Relaxed structures: CaTiO3

In CaTiO3, one O atom in 24 (4-fold site) was replaced by P, S or As. All runs used one cell of 40 atoms, in which the atoms and the lattice relaxed.

CaTiO3 (Imma), relaxed in r2SCANh:
{"group": "Imma", "cell": {"a": 5.407, "b": 7.583, "c": 5.418}, "sites": [["Ca", "4e", 0, 0.25, 0.5114], ["O", "4e", 0, 0.25, 0.0826], ["O", "8g", 0.25, 0.0447, 0.75], ["Ti", "4a", 0, 0, 0]]}

P substituting for O (4-fold site) in CaTiO3 (Imma), 1 in 24, spin-polarized, relaxed in HSE06:
40
Lattice="-5.4537 0 5.4328 -5.5937 0 -5.5729 -5.5237 -7.666 -0.07" pbc="T T T"
Ti -11.074 -7.538 -5.589
O -6.949 -0.294 -4.205
O -6.742 -3.697 -4.012
O -8.451 -5.794 -3.326
Ca -5.528 -1.848 -2.95
Ti -13.809 -7.631 -2.925
Ti -8.364 -7.538 -2.911
Ca -11.033 -5.638 -2.75
Ti -8.073 -3.766 -2.692
O -8.053 -1.978 -2.315
O -9.672 -7.488 -1.497
O -6.922 -7.436 -1.463
O -12.446 -7.277 -1.533
O -6.922 -4.589 -1.463
O -12.446 -4.148 -1.533
O -9.589 -4.182 -1.337
O -5.791 -1.978 -0.612
O -11.131 -1.962 -0.481
Ca -13.859 -5.638 -0.317
Ti -5.771 -3.766 -0.234
Ca -2.561 -1.623 -0.162
Ti -11.082 -7.631 -0.142
Ca -8.379 -5.748 -0.074
Ti -10.982 -3.774 -0.141
Ca -8.316 -1.848 0.024
O -10.957 -5.836 0.245
O -5.393 -5.794 0.399
O -7.102 -3.697 1.086
O -9.649 -3.479 1.253
P -4.125 -3.371 1.323
O -9.649 -0.354 1.253
O -4.125 -0.401 1.323
O -6.895 -0.294 1.278
O -8.341 -5.836 2.261
Ca -10.919 -5.748 2.58
Ti -8.316 -3.774 2.647
Ca -5.69 -1.623 2.808
O -8.167 -1.962 2.987
O -9.709 -4.182 3.844
O -9.626 -7.488 4.004

P substituting for O (4-fold site) in CaTiO3 (Imma), 1 in 24, spin-polarized, relaxed in PBEsol:
40
Lattice="-5.4647 0 5.4321 -5.582 0 -5.5492 -5.5234 -7.5896 -0.0585" pbc="T T T"
O -6.933 -0.31 -4.18
O -6.747 -3.571 -4.015
O -8.412 -5.706 -3.336
Ti -13.803 -7.586 -2.889
Ti -8.358 -7.475 -2.873
Ca -5.501 -1.827 -2.928
Ca -11.024 -5.601 -2.721
Ti -8.065 -3.741 -2.681
O -8.065 -1.929 -2.271
O -9.683 -7.342 -1.482
O -12.442 -7.181 -1.504
O -12.442 -4.091 -1.504
O -6.919 -7.345 -1.446
O -6.919 -4.566 -1.446
O -9.574 -4.162 -1.323
O -5.773 -1.929 -0.621
O -11.096 -1.916 -0.498
Ca -13.86 -5.601 -0.288
Ti -5.773 -3.741 -0.211
Ti -11.082 -7.586 -0.12
Ca -8.381 -5.74 -0.076
Ti -10.965 -3.765 -0.115
Ca -2.478 -1.705 -0.121
Ti -5.48 -7.475 -0.019
Ca -8.337 -1.827 0.036
O -10.964 -5.752 0.305
O -5.426 -5.706 0.444
O -7.091 -3.571 1.123
O -9.651 -3.415 1.27
P -4.128 -3.336 1.329
O -4.128 -0.436 1.329
O -9.651 -0.345 1.27
O -6.904 -0.31 1.289
O -8.338 -5.752 2.235
Ca -10.922 -5.74 2.616
Ti -8.338 -3.765 2.656
Ca -5.777 -1.705 2.778
O -8.207 -1.916 3.039
O -9.728 -4.162 3.864
O -9.619 -7.342 4.023

P substituting for O (4-fold site) in CaTiO3 (Imma), 1 in 24, spin-polarized, relaxed in r2SCAN:
40
Lattice="-5.4731 0 5.4474 -5.6091 0 -5.5835 -5.5411 -7.6469 -0.068" pbc="T T T"
O -6.965 -0.317 -4.21
O -6.77 -3.612 -4.032
O -8.432 -5.764 -3.354
Ti -13.852 -7.629 -2.929
Ti -8.389 -7.526 -2.904
Ca -5.526 -1.838 -2.95
Ca -11.078 -5.646 -2.749
Ti -8.094 -3.76 -2.703
O -8.101 -1.954 -2.299
O -9.712 -7.409 -1.503
O -6.943 -7.414 -1.464
O -12.484 -7.252 -1.532
O -6.943 -4.581 -1.464
O -12.484 -4.116 -1.532
O -9.613 -4.197 -1.339
O -5.785 -1.954 -0.629
O -11.127 -1.941 -0.507
Ca -13.891 -5.646 -0.315
Ti -5.793 -3.76 -0.225
Ti -11.117 -7.629 -0.135
Ca -8.398 -5.771 -0.084
Ti -11.001 -3.782 -0.137
Ca -2.513 -1.691 -0.136
Ti -5.497 -7.526 -0.024
Ca -8.361 -1.838 0.022
O -11.022 -5.804 0.275
O -5.455 -5.764 0.426
O -7.117 -3.612 1.104
O -9.68 -3.463 1.26
P -4.139 -3.383 1.328
O -4.139 -0.401 1.328
O -9.68 -0.339 1.26
O -6.921 -0.317 1.282
O -8.338 -5.804 2.245
Ca -10.961 -5.771 2.603
Ti -8.358 -3.782 2.656
Ca -5.764 -1.691 2.792
O -8.232 -1.941 3.027
O -9.747 -4.197 3.859
O -9.648 -7.409 4.023

P substituting for O (4-fold site) in CaTiO3 (Imma), 1 in 24, spin-polarized, relaxed in r2SCANh:
40
Lattice="-5.4578 0 5.4381 -5.5897 0 -5.5702 -5.5238 -7.6305 -0.066" pbc="T T T"
Ti -11.07 -7.51 -5.589
O -6.945 -0.3 -4.2
O -6.742 -3.639 -4.013
O -8.428 -5.755 -3.332
Ti -13.807 -7.612 -2.915
Ti -8.362 -7.51 -2.899
Ca -5.513 -1.841 -2.942
Ca -11.038 -5.63 -2.744
Ti -8.071 -3.755 -2.691
O -8.062 -1.954 -2.301
O -9.676 -7.42 -1.494
O -6.921 -7.399 -1.459
O -12.445 -7.238 -1.525
O -6.921 -4.572 -1.459
O -12.445 -4.111 -1.525
O -9.581 -4.17 -1.33
O -5.78 -1.954 -0.616
O -11.109 -1.939 -0.484
Ca -13.852 -5.63 -0.306
Ti -5.771 -3.755 -0.226
Ti -11.083 -7.612 -0.134
Ca -8.375 -5.748 -0.071
Ti -10.974 -3.772 -0.13
Ca -2.53 -1.658 -0.15
Ca -8.33 -1.841 0.025
O -10.974 -5.795 0.262
O -5.415 -5.755 0.415
O -7.1 -3.639 1.096
O -9.65 -3.46 1.261
P -4.126 -3.364 1.327
O -4.126 -0.395 1.327
O -9.65 -0.342 1.261
O -6.897 -0.3 1.283
O -8.326 -5.795 2.259
Ca -10.926 -5.748 2.592
Ti -8.326 -3.772 2.651
Ca -5.723 -1.658 2.803
O -8.191 -1.939 3.005
O -9.719 -4.17 3.851
O -9.624 -7.42 4.015

S substituting for O (4-fold site) in CaTiO3 (Imma), 1 in 24, relaxed in HSE06:
40
Lattice="-5.3876 0 5.3727 -5.5936 0 -5.5791 -5.4906 -7.7238 -0.1032" pbc="T T T"
O -6.941 -0.386 -4.222
O -6.798 -3.627 -4.092
O -8.261 -5.879 -3.339
Ca -5.515 -1.855 -2.989
Ti -8.304 -7.609 -2.939
Ca -10.993 -5.679 -2.846
Ti -8.089 -3.767 -2.71
O -8.082 -1.999 -2.312
O -12.38 -7.341 -1.601
O -12.38 -4.161 -1.601
O -9.623 -7.482 -1.54
O -6.889 -7.542 -1.498
O -6.889 -4.516 -1.498
O -9.555 -4.274 -1.445
O -5.696 -1.999 -0.684
O -10.978 -1.997 -0.581
Ca -13.766 -5.679 -0.356
Ti -5.69 -3.767 -0.286
Ti -11.018 -7.651 -0.213
Ti -10.941 -3.794 -0.212
Ti -5.474 -7.609 -0.057
Ca -8.314 -5.81 -0.149
Ca -2.611 -1.673 -0.118
Ca -8.263 -1.855 -0.007
O -10.982 -5.867 0.198
O -5.517 -5.879 0.343
O -6.98 -3.627 1.096
O -9.583 -3.579 1.188
O -6.837 -0.386 1.227
O -9.583 -0.315 1.188
S -4.092 -3.466 1.292
O -4.092 -0.308 1.292
O -8.184 -5.867 2.179
Ca -10.851 -5.81 2.526
Ti -8.148 -7.651 2.59
Ti -8.224 -3.794 2.589
Ca -5.573 -1.673 2.701
O -8.187 -1.997 2.958
O -9.61 -4.274 3.822
O -9.543 -7.482 3.916

S substituting for O (4-fold site) in CaTiO3 (Imma), 1 in 24, relaxed in PBEsol:
40
Lattice="-5.3919 0 5.3753 -5.5826 0 -5.5663 -5.4872 -7.6435 -0.0955" pbc="T T T"
O -6.925 -0.395 -4.207
O -6.797 -3.52 -4.094
O -8.207 -5.789 -3.35
Ti -13.735 -7.607 -2.966
Ca -5.489 -1.834 -2.974
Ti -8.294 -7.537 -2.915
Ca -10.996 -5.645 -2.826
Ti -8.076 -3.745 -2.708
O -8.091 -1.948 -2.289
O -12.37 -7.249 -1.583
O -12.37 -4.109 -1.583
O -6.883 -7.448 -1.487
O -9.625 -7.345 -1.537
O -6.883 -4.491 -1.487
O -9.54 -4.246 -1.435
O -5.675 -1.948 -0.685
O -10.958 -1.952 -0.597
Ca -13.744 -5.645 -0.339
Ti -5.69 -3.745 -0.266
Ti -11.005 -7.607 -0.2
Ti -10.922 -3.78 -0.197
Ti -5.472 -7.537 -0.059
Ca -8.302 -5.786 -0.143
Ca -2.54 -1.73 -0.092
Ca -8.277 -1.834 0
O -10.988 -5.781 0.237
O -5.558 -5.789 0.376
O -6.968 -3.52 1.12
O -9.579 -3.513 1.201
O -6.841 -0.395 1.233
O -9.579 -0.303 1.201
S -4.092 -3.441 1.296
O -4.092 -0.323 1.296
O -8.17 -5.781 2.164
Ca -10.856 -5.786 2.544
Ti -8.236 -3.78 2.598
Ca -5.643 -1.73 2.684
O -8.2 -1.952 2.998
O -9.618 -4.246 3.836
O -9.532 -7.345 3.939

S substituting for O (4-fold site) in CaTiO3 (Imma), 1 in 24, relaxed in r2SCAN:
40
Lattice="-5.4042 0 5.3914 -5.609 0 -5.5967 -5.5066 -7.6947 -0.1027" pbc="T T T"
O -6.957 -0.397 -4.233
O -6.822 -3.559 -4.112
O -8.236 -5.84 -3.361
Ti -13.785 -7.646 -2.997
Ca -5.514 -1.846 -2.993
Ti -8.327 -7.584 -2.94
Ca -11.043 -5.682 -2.853
Ti -8.107 -3.76 -2.728
O -8.123 -1.971 -2.311
O -9.658 -7.407 -1.552
O -12.415 -7.309 -1.604
O -12.415 -4.13 -1.604
O -6.909 -7.512 -1.502
O -6.909 -4.498 -1.502
O -9.578 -4.273 -1.449
O -5.695 -1.971 -0.693
O -10.988 -1.974 -0.599
Ca -13.788 -5.682 -0.356
Ti -5.71 -3.76 -0.275
Ti -11.046 -7.646 -0.212
Ca -8.324 -5.813 -0.15
Ti -10.96 -3.798 -0.213
Ti -5.491 -7.584 -0.064
Ca -2.572 -1.721 -0.105
Ca -8.303 -1.846 -0.011
O -11.037 -5.829 0.214
O -5.582 -5.84 0.358
O -6.996 -3.559 1.108
O -9.611 -3.557 1.194
O -6.861 -0.397 1.23
O -9.611 -0.294 1.194
S -4.104 -3.473 1.297
O -4.104 -0.311 1.297
O -8.185 -5.829 2.174
Ca -10.898 -5.813 2.538
Ti -8.262 -3.798 2.601
Ca -5.637 -1.721 2.698
O -8.234 -1.974 2.987
O -9.644 -4.273 3.837
O -9.564 -7.407 3.94

S substituting for O (4-fold site) in CaTiO3 (Imma), 1 in 24, relaxed in r2SCANh:
40
Lattice="-5.3921 0 5.3816 -5.5936 0 -5.5837 -5.4928 -7.6724 -0.101" pbc="T T T"
O -6.939 -0.386 -4.224
O -6.802 -3.561 -4.099
O -8.227 -5.822 -3.346
Ti -13.748 -7.627 -2.986
Ca -5.5 -1.843 -2.984
Ti -8.306 -7.563 -2.932
Ca -11.013 -5.665 -2.847
Ti -8.087 -3.753 -2.721
O -8.097 -1.966 -2.31
O -12.384 -7.292 -1.598
O -12.384 -4.112 -1.598
O -6.891 -7.491 -1.497
O -9.632 -7.397 -1.545
O -6.891 -4.484 -1.497
O -9.554 -4.251 -1.442
O -5.686 -1.966 -0.684
O -10.964 -1.968 -0.584
Ca -13.755 -5.665 -0.349
Ti -5.695 -3.753 -0.273
Ti -11.02 -7.627 -0.21
Ti -10.934 -3.788 -0.208
Ti -5.476 -7.563 -0.062
Ca -8.306 -5.793 -0.142
Ca -2.57 -1.709 -0.111
Ca -8.282 -1.843 -0.01
O -11.006 -5.813 0.206
O -5.556 -5.822 0.352
O -6.981 -3.561 1.105
O -9.587 -3.554 1.194
O -6.843 -0.386 1.23
O -9.587 -0.291 1.194
S -4.094 -3.456 1.295
O -4.094 -0.303 1.295
O -8.169 -5.813 2.181
Ca -10.869 -5.793 2.529
Ti -8.24 -3.788 2.596
Ca -5.619 -1.709 2.7
O -8.21 -1.968 2.972
O -9.621 -4.251 3.83
O -9.543 -7.397 3.933

As substituting for O (4-fold site) in CaTiO3 (Imma), 1 in 24, spin-polarized, relaxed in HSE06:
40
Lattice="-5.4554 0 5.4356 -5.6184 0 -5.5986 -5.5369 -7.6928 -0.0815" pbc="T T T"
Ti -11.105 -7.556 -5.614
O -6.974 -0.281 -4.228
O -6.738 -3.759 -4.008
O -8.499 -5.82 -3.346
Ti -13.843 -7.657 -2.956
Ca -5.552 -1.855 -2.975
Ti -8.396 -7.556 -2.946
Ca -11.065 -5.653 -2.767
Ti -8.07 -3.782 -2.696
O -8.041 -1.995 -2.331
O -12.478 -7.299 -1.563
O -12.478 -4.171 -1.563
O -9.696 -7.55 -1.522
O -6.942 -7.466 -1.481
O -6.942 -4.648 -1.481
O -9.606 -4.189 -1.344
O -5.842 -1.995 -0.631
O -11.18 -1.976 -0.484
Ca -13.892 -5.653 -0.359
Ti -5.813 -3.782 -0.266
Ti -11.113 -7.657 -0.169
Ti -11.007 -3.782 -0.163
Ca -2.569 -1.563 -0.203
Ca -8.408 -5.754 -0.073
Ca -8.331 -1.855 0.013
O -10.968 -5.868 0.205
O -5.384 -5.82 0.384
O -7.145 -3.759 1.046
O -9.669 -3.487 1.237
O -9.669 -0.358 1.237
As -4.132 -3.341 1.318
O -4.132 -0.396 1.318
O -6.909 -0.281 1.266
O -8.37 -5.868 2.269
Ca -10.93 -5.754 2.546
Ti -8.331 -3.782 2.636
Ca -5.696 -1.563 2.839
O -8.158 -1.976 2.957
O -9.732 -4.189 3.818
O -9.642 -7.55 3.995

As substituting for O (4-fold site) in CaTiO3 (Imma), 1 in 24, spin-polarized, relaxed in PBEsol:
40
Lattice="-5.4716 0 5.4508 -5.589 0 -5.5679 -5.5303 -7.6186 -0.0586" pbc="T T T"
Ti -11.07 -7.492 -5.567
O -6.947 -0.265 -4.194
O -6.711 -3.721 -3.98
O -8.501 -5.734 -3.328
Ti -13.813 -7.612 -2.888
Ti -8.374 -7.492 -2.902
Ca -5.53 -1.849 -2.948
Ca -11.02 -5.603 -2.722
Ti -8.055 -3.766 -2.665
O -8.006 -1.95 -2.285
O -9.677 -7.465 -1.48
O -6.927 -7.368 -1.451
O -12.458 -7.193 -1.509
O -6.927 -4.64 -1.451
O -12.458 -4.146 -1.509
O -9.579 -4.14 -1.312
O -5.849 -1.95 -0.616
O -11.186 -1.937 -0.446
Ca -13.896 -5.603 -0.296
Ti -5.8 -3.766 -0.236
Ca -2.539 -1.566 -0.195
Ti -11.102 -7.612 -0.13
Ti -10.994 -3.768 -0.112
Ca -8.405 -5.713 -0.039
Ca -8.325 -1.849 0.047
O -10.913 -5.796 0.269
O -5.354 -5.734 0.427
O -7.144 -3.721 1.079
O -9.663 -3.414 1.275
As -4.133 -3.258 1.333
O -4.133 -0.461 1.333
O -9.663 -0.372 1.275
O -6.908 -0.265 1.293
O -8.414 -5.796 2.28
Ca -10.922 -5.713 2.588
Ti -8.332 -3.768 2.662
Ca -5.727 -1.566 2.862
O -8.141 -1.937 2.996
O -9.747 -4.14 3.861
O -9.65 -7.465 4.03

As substituting for O (4-fold site) in CaTiO3 (Imma), 1 in 24, spin-polarized, relaxed in r2SCAN:
40
Lattice="-5.4759 0 5.4584 -5.6216 0 -5.604 -5.5487 -7.677 -0.0728" pbc="T T T"
Ti -11.121 -7.546 -5.615
O -6.981 -0.286 -4.227
O -6.744 -3.73 -4.007
O -8.507 -5.794 -3.358
Ca -5.553 -1.857 -2.972
Ti -13.867 -7.655 -2.94
Ti -8.408 -7.546 -2.937
Ca -11.078 -5.653 -2.755
Ti -8.087 -3.781 -2.692
O -8.056 -1.974 -2.312
O -9.714 -7.511 -1.511
O -6.954 -7.439 -1.474
O -12.503 -7.267 -1.547
O -6.954 -4.651 -1.474
O -12.503 -4.163 -1.547
O -9.618 -4.187 -1.335
O -5.852 -1.974 -0.635
O -11.201 -1.96 -0.479
Ca -13.928 -5.653 -0.338
Ti -5.821 -3.781 -0.256
Ti -11.138 -7.655 -0.153
Ca -2.558 -1.58 -0.195
Ca -8.424 -5.76 -0.063
Ti -11.029 -3.787 -0.142
Ca -8.355 -1.857 0.025
O -10.988 -5.844 0.237
O -5.401 -5.794 0.41
O -7.165 -3.73 1.06
O -9.692 -3.462 1.255
As -4.143 -3.327 1.328
O -9.692 -0.361 1.255
O -4.143 -0.409 1.328
O -6.927 -0.286 1.28
O -8.396 -5.844 2.274
Ca -10.96 -5.76 2.574
Ti -8.355 -3.787 2.653
Ca -5.728 -1.58 2.852
O -8.183 -1.96 2.99
O -9.766 -4.187 3.846
O -9.67 -7.511 4.022

As substituting for O (4-fold site) in CaTiO3 (Imma), 1 in 24, spin-polarized, relaxed in r2SCANh:
40
Lattice="-5.4609 0 5.4447 -5.6098 0 -5.5935 -5.5353 -7.6577 -0.0744" pbc="T T T"
Ti -11.096 -7.527 -5.607
O -6.967 -0.281 -4.221
O -6.73 -3.72 -4
O -8.486 -5.781 -3.346
Ca -5.537 -1.851 -2.965
Ti -13.835 -7.636 -2.939
Ti -8.389 -7.527 -2.932
Ca -11.058 -5.641 -2.755
Ti -8.066 -3.772 -2.689
O -8.039 -1.971 -2.315
O -9.692 -7.495 -1.511
O -6.938 -7.426 -1.473
O -12.473 -7.257 -1.547
O -6.938 -4.636 -1.473
O -12.473 -4.143 -1.547
O -9.595 -4.171 -1.332
O -5.837 -1.971 -0.63
O -11.169 -1.955 -0.475
Ca -13.889 -5.641 -0.34
Ti -5.809 -3.772 -0.257
Ti -11.112 -7.636 -0.156
Ca -2.552 -1.58 -0.197
Ca -8.404 -5.747 -0.062
Ti -11.001 -3.778 -0.145
Ca -8.338 -1.851 0.02
O -10.97 -5.829 0.225
O -5.389 -5.781 0.401
O -7.146 -3.72 1.054
O -9.668 -3.464 1.25
O -9.668 -0.353 1.25
As -4.133 -3.326 1.324
O -4.133 -0.394 1.324
O -6.909 -0.281 1.275
O -8.366 -5.829 2.274
Ca -10.932 -5.747 2.562
Ti -8.336 -3.778 2.644
Ca -5.714 -1.58 2.844
O -8.168 -1.955 2.974
O -9.741 -4.171 3.831
O -9.644 -7.495 4.01
